Relaxed structures: TiNb2TaC4

In TiNb2TaC4, every Ti atom was replaced by V, Mo or Hf. Each began in the structure of TiNb2TaC4, and the atoms and the lattice relaxed within its symmetry.

TiNb2TaC4 (Pmm2), relaxed in optB88-vdW (VASP):
{"group": "Pmm2", "cell": {"a": 3.157, "b": 4.46, "c": 6.32}, "sites": [["C", "1b", 0, 0.5, 0.0072], ["C", "1b", 0, 0.5, 0.4916], ["C", "1c", 0.5, 0, 0.2461], ["C", "1c", 0.5, 0, 0.7547], ["Nb", "1a", 0, 0, 0.4981], ["Nb", "1d", 0.5, 0.5, 0.7475], ["Ta", "1a", 0, 0, 0.0035], ["Ti", "1d", 0.5, 0.5, 0.2513]]}

TiNb2TaC4 (Pmm2), relaxed in r2SCAN (our DFT code):
{"group": "Pmm2", "cell": {"a": 3.142, "b": 4.437, "c": 6.286}, "sites": [["C", "1b", 0, 0.5, 0.0057], ["C", "1b", 0, 0.5, 0.4935], ["C", "1c", 0.5, 0, 0.2471], ["C", "1c", 0.5, 0, 0.7535], ["Nb", "1a", 0, 0, 0.4979], ["Nb", "1d", 0.5, 0.5, 0.7479], ["Ta", "1a", 0, 0, 0.0034], ["Ti", "1d", 0.5, 0.5, 0.2511]]}

TiNb2TaC4 (Pmm2), relaxed in OFR2 (VASP):
{"group": "Pmm2", "cell": {"a": 3.135, "b": 4.429, "c": 6.274}, "sites": [["C", "1b", 0, 0.5, 0.006], ["C", "1b", 0, 0.5, 0.4932], ["C", "1c", 0.5, 0, 0.2478], ["C", "1c", 0.5, 0, 0.7527], ["Nb", "1a", 0, 0, 0.4981], ["Nb", "1d", 0.5, 0.5, 0.748], ["Ta", "1a", 0, 0, 0.003], ["Ti", "1d", 0.5, 0.5, 0.2512]]}

TiNb2TaC4 (Pmm2), relaxed in HSE06 (our DFT code):
{"group": "Pmm2", "cell": {"a": 3.121, "b": 4.429, "c": 6.242}, "sites": [["C", "1b", 0, 0.5, 0.0067], ["C", "1b", 0, 0.5, 0.492], ["C", "1c", 0.5, 0, 0.2476], ["C", "1c", 0.5, 0, 0.7532], ["Nb", "1a", 0, 0, 0.5007], ["Nb", "1d", 0.5, 0.5, 0.7467], ["Ta", "1a", 0, 0, 0.0015], ["Ti", "1d", 0.5, 0.5, 0.2517]]}

VNb2TaC4 (Pmm2), relaxed in r2SCAN (our DFT code):
{"group": "Pmm2", "cell": {"a": 3.118, "b": 4.414, "c": 6.229}, "sites": [["C", "1b", 0, 0.5, 0.0089], ["C", "1b", 0, 0.5, 0.4897], ["C", "1c", 0.5, 0, 0.2476], ["C", "1c", 0.5, 0, 0.7529], ["Nb", "1a", 0, 0, 0.4939], ["Nb", "1d", 0.5, 0.5, 0.7472], ["Ta", "1a", 0, 0, 0.0061], ["V", "1d", 0.5, 0.5, 0.2537]]}

VNb2TaC4 (Pmm2), relaxed in HSE06 (our DFT code):
{"group": "Pmm2", "cell": {"a": 3.095, "b": 4.391, "c": 6.194}, "sites": [["C", "1b", 0, 0.5, 0.0092], ["C", "1b", 0, 0.5, 0.4889], ["C", "1c", 0.5, 0, 0.2483], ["C", "1c", 0.5, 0, 0.7521], ["Nb", "1a", 0, 0, 0.4942], ["Nb", "1d", 0.5, 0.5, 0.7457], ["Ta", "1a", 0, 0, 0.0061], ["V", "1d", 0.5, 0.5, 0.2554]]}

MoNb2TaC4 (Pmm2), relaxed in r2SCAN (our DFT code):
{"group": "Pmm2", "cell": {"a": 3.142, "b": 4.454, "c": 6.285}, "sites": [["C", "1b", 0, 0.5, 0.0013], ["C", "1b", 0, 0.5, 0.4988], ["C", "1c", 0.5, 0, 0.2469], ["C", "1c", 0.5, 0, 0.7527], ["Mo", "1d", 0.5, 0.5, 0.2534], ["Nb", "1a", 0, 0, 0.4969], ["Nb", "1d", 0.5, 0.5, 0.7476], ["Ta", "1a", 0, 0, 0.0024]]}

MoNb2TaC4 (Pmm2), relaxed in HSE06 (our DFT code):
{"group": "Pmm2", "cell": {"a": 3.131, "b": 4.419, "c": 6.242}, "sites": [["C", "1b", 0, 0.5, 0.0005], ["C", "1b", 0, 0.5, 0.4993], ["C", "1c", 0.5, 0, 0.2483], ["C", "1c", 0.5, 0, 0.7518], ["Mo", "1d", 0.5, 0.5, 0.2531], ["Nb", "1a", 0, 0, 0.4973], ["Nb", "1d", 0.5, 0.5, 0.7474], ["Ta", "1a", 0, 0, 0.0024]]}

HfNb2TaC4 (Pmm2), relaxed in optB88-vdW (VASP):
{"group": "Pmm2", "cell": {"a": 3.208, "b": 4.525, "c": 6.427}, "sites": [["C", "1b", 0, 0.5, 0.5006], ["C", "1b", 0, 0.5, 0.9986], ["C", "1c", 0.5, 0, 0.2439], ["C", "1c", 0.5, 0, 0.7555], ["Hf", "1d", 0.5, 0.5, 0.2513], ["Nb", "1a", 0, 0, 0.5059], ["Nb", "1d", 0.5, 0.5, 0.7475], ["Ta", "1a", 0, 0, 0.9967]]}

HfNb2TaC4 (Pmm2), relaxed in r2SCAN (our DFT code):
{"group": "Pmm2", "cell": {"a": 3.192, "b": 4.503, "c": 6.393}, "sites": [["C", "1b", 0, 0.5, 0.5022], ["C", "1b", 0, 0.5, 0.9972], ["C", "1c", 0.5, 0, 0.2451], ["C", "1c", 0.5, 0, 0.7543], ["Hf", "1d", 0.5, 0.5, 0.2512], ["Nb", "1a", 0, 0, 0.5056], ["Nb", "1d", 0.5, 0.5, 0.7479], ["Ta", "1a", 0, 0, 0.9965]]}

HfNb2TaC4 (Pmm2), relaxed in OFR2 (VASP):
{"group": "Pmm2", "cell": {"a": 3.184, "b": 4.493, "c": 6.377}, "sites": [["C", "1b", 0, 0.5, 0.5022], ["C", "1b", 0, 0.5, 0.9973], ["C", "1c", 0.5, 0, 0.2461], ["C", "1c", 0.5, 0, 0.7534], ["Hf", "1d", 0.5, 0.5, 0.2512], ["Nb", "1a", 0, 0, 0.505], ["Nb", "1d", 0.5, 0.5, 0.748], ["Ta", "1a", 0, 0, 0.9968]]}

HfNb2TaC4 (Pmm2), relaxed in HSE06 (our DFT code):
{"group": "Pmm2", "cell": {"a": 3.174, "b": 4.495, "c": 6.368}, "sites": [["C", "1b", 0, 0.5, 0.5036], ["C", "1b", 0, 0.5, 0.9959], ["C", "1c", 0.5, 0, 0.2453], ["C", "1c", 0.5, 0, 0.7535], ["Hf", "1d", 0.5, 0.5, 0.2515], ["Nb", "1a", 0, 0, 0.5085], ["Nb", "1d", 0.5, 0.5, 0.7472], ["Ta", "1a", 0, 0, 0.9944]]}

VNb2TaC4 (Pmm2), held on the lattice of TiNb2TaC4, relaxed in PBEsol (our DFT code):
{"group": "Pmm2", "cell": {"a": 3.12, "b": 4.408, "c": 6.244}, "sites": [["C", "1b", 0, 0.5, 0.0094], ["C", "1b", 0, 0.5, 0.4892], ["C", "1c", 0.5, 0, 0.2482], ["C", "1c", 0.5, 0, 0.7523], ["Nb", "1a", 0, 0, 0.4946], ["Nb", "1d", 0.5, 0.5, 0.7474], ["Ta", "1a", 0, 0, 0.0055], ["V", "1d", 0.5, 0.5, 0.2534]]}

VNb2TaC4 (Pmm2), held on the lattice of TiNb2TaC4, relaxed in r2SCAN (our DFT code):
{"group": "Pmm2", "cell": {"a": 3.142, "b": 4.437, "c": 6.286}, "sites": [["C", "1b", 0, 0.5, 0.0081], ["C", "1b", 0, 0.5, 0.4901], ["C", "1c", 0.5, 0, 0.2473], ["C", "1c", 0.5, 0, 0.753], ["Nb", "1a", 0, 0, 0.4932], ["Nb", "1d", 0.5, 0.5, 0.7467], ["Ta", "1a", 0, 0, 0.0066], ["V", "1d", 0.5, 0.5, 0.255]]}

VNb2TaC4 (Pmm2), held on the lattice of TiNb2TaC4, relaxed in HSE06 (our DFT code):
{"group": "Pmm2", "cell": {"a": 3.121, "b": 4.429, "c": 6.243}, "sites": [["C", "1b", 0, 0.5, 0.0084], ["C", "1b", 0, 0.5, 0.4895], ["C", "1c", 0.5, 0, 0.2481], ["C", "1c", 0.5, 0, 0.7523], ["Nb", "1a", 0, 0, 0.4937], ["Nb", "1d", 0.5, 0.5, 0.7453], ["Ta", "1a", 0, 0, 0.0065], ["V", "1d", 0.5, 0.5, 0.2562]]}
